Relaxed structures: Nb5Si3

In Nb5Si3, one Si atom in 12 (site 1 of 3) was replaced by Fe, Co or Cu. All runs used one cell of 32 atoms, in which the atoms and the lattice relaxed.

Fe substituting for Si (site 1 of 3) in Nb5Si3 (Fmmm), 1 in 12, spin-polarized, relaxed in r2SCAN:
{"group": "C222", "cell": {"a": 9.325, "b": 11.885, "c": 9.327}, "sites": [["Fe", "2c", 0, 0.5, 0.5], ["Nb", "4g", 0, 0.25, 0], ["Nb", "4h", 0, 0.2492, 0.5], ["Nb", "8l", 0.0827, 0.3986, 0.2498], ["Nb", "8l", 0.0835, 0.101, 0.2502], ["Nb", "8l", 0.2497, 0.1012, 0.5824], ["Nb", "8l", 0.2499, 0.3987, 0.9167], ["Si", "2a", 0, 0, 0], ["Si", "2b", 0, 0.5, 0], ["Si", "2d", 0, 0, 0.5], ["Si", "4k", 0.25, 0.25, 0.1218], ["Si", "4k", 0.25, 0.25, 0.3786], ["Si", "8l", 0.1217, 0.25, 0.7497]]}

Fe substituting for Si (site 1 of 3) in Nb5Si3 (Fmmm), 1 in 12, spin-polarized, relaxed in PBEsol:
{"group": "C222", "cell": {"a": 9.26, "b": 11.795, "c": 9.262}, "sites": [["Fe", "2c", 0, 0.5, 0.5], ["Nb", "4g", 0, 0.2495, 0], ["Nb", "4h", 0, 0.2486, 0.5], ["Nb", "8l", 0.0826, 0.3996, 0.2526], ["Nb", "8l", 0.0842, 0.1003, 0.2507], ["Nb", "8l", 0.2472, 0.4, 0.5828], ["Nb", "8l", 0.2493, 0.3992, 0.9161], ["Si", "2a", 0, 0, 0], ["Si", "2b", 0, 0.5, 0], ["Si", "2d", 0, 0, 0.5], ["Si", "4k", 0.25, 0.25, 0.1215], ["Si", "4k", 0.25, 0.25, 0.3799], ["Si", "8l", 0.1208, 0.2493, 0.7496]]}

Co substituting for Si (site 1 of 3) in Nb5Si3 (Fmmm), 1 in 12, relaxed in r2SCAN:
{"group": "C222", "cell": {"a": 9.307, "b": 11.853, "c": 9.315}, "sites": [["Co", "2c", 0, 0.5, 0.5], ["Nb", "4g", 0, 0.2495, 0], ["Nb", "4h", 0, 0.2491, 0.5], ["Nb", "8l", 0.0829, 0.3999, 0.2528], ["Nb", "8l", 0.0836, 0.1008, 0.251], ["Nb", "8l", 0.2469, 0.4002, 0.5831], ["Nb", "8l", 0.2494, 0.3987, 0.9168], ["Si", "2a", 0, 0, 0], ["Si", "2b", 0, 0.5, 0], ["Si", "2d", 0, 0, 0.5], ["Si", "4k", 0.25, 0.25, 0.1229], ["Si", "4k", 0.25, 0.25, 0.3798], ["Si", "8l", 0.1215, 0.2495, 0.7494]]}

Co substituting for Si (site 1 of 3) in Nb5Si3 (Fmmm), 1 in 12, relaxed in PBEsol:
{"group": "C222", "cell": {"a": 9.257, "b": 11.765, "c": 9.264}, "sites": [["Co", "2c", 0, 0.5, 0.5], ["Nb", "4g", 0, 0.2493, 0], ["Nb", "4h", 0, 0.2501, 0.5], ["Nb", "8l", 0.0835, 0.4004, 0.2527], ["Nb", "8l", 0.0842, 0.1002, 0.251], ["Nb", "8l", 0.247, 0.4009, 0.5838], ["Nb", "8l", 0.2493, 0.3992, 0.9163], ["Si", "2a", 0, 0, 0], ["Si", "2b", 0, 0.5, 0], ["Si", "2d", 0, 0, 0.5], ["Si", "4k", 0.25, 0.25, 0.1221], ["Si", "4k", 0.25, 0.25, 0.3807], ["Si", "8l", 0.1206, 0.2495, 0.7494]]}

Cu substituting for Si (site 1 of 3) in Nb5Si3 (Fmmm), 1 in 12, relaxed in r2SCAN:
{"group": "C222", "cell": {"a": 9.323, "b": 11.858, "c": 9.325}, "sites": [["Cu", "2c", 0, 0.5, 0.5], ["Nb", "4g", 0, 0.2501, 0], ["Nb", "4h", 0, 0.2522, 0.5], ["Nb", "8l", 0.0831, 0.1011, 0.2505], ["Nb", "8l", 0.0844, 0.3994, 0.2482], ["Nb", "8l", 0.2476, 0.1003, 0.5836], ["Nb", "8l", 0.2497, 0.1013, 0.9169], ["Si", "2a", 0, 0, 0], ["Si", "2b", 0, 0.5, 0], ["Si", "2d", 0, 0, 0.5], ["Si", "4k", 0.25, 0.25, 0.1224], ["Si", "4k", 0.25, 0.25, 0.3797], ["Si", "8l", 0.1215, 0.2508, 0.7492]]}

Cu substituting for Si (site 1 of 3) in Nb5Si3 (Fmmm), 1 in 12, relaxed in PBEsol:
{"group": "C222", "cell": {"a": 9.271, "b": 11.773, "c": 9.272}, "sites": [["Cu", "2c", 0, 0.5, 0.5], ["Nb", "4g", 0, 0.2499, 0], ["Nb", "4h", 0, 0.2529, 0.5], ["Nb", "8l", 0.0836, 0.1007, 0.2505], ["Nb", "8l", 0.0849, 0.4, 0.2483], ["Nb", "8l", 0.2476, 0.0998, 0.5843], ["Nb", "8l", 0.2498, 0.1008, 0.9164], ["Si", "2a", 0, 0, 0], ["Si", "2b", 0, 0.5, 0], ["Si", "2d", 0, 0, 0.5], ["Si", "4k", 0.25, 0.25, 0.1216], ["Si", "4k", 0.25, 0.25, 0.3805], ["Si", "8l", 0.1207, 0.2509, 0.7492]]}
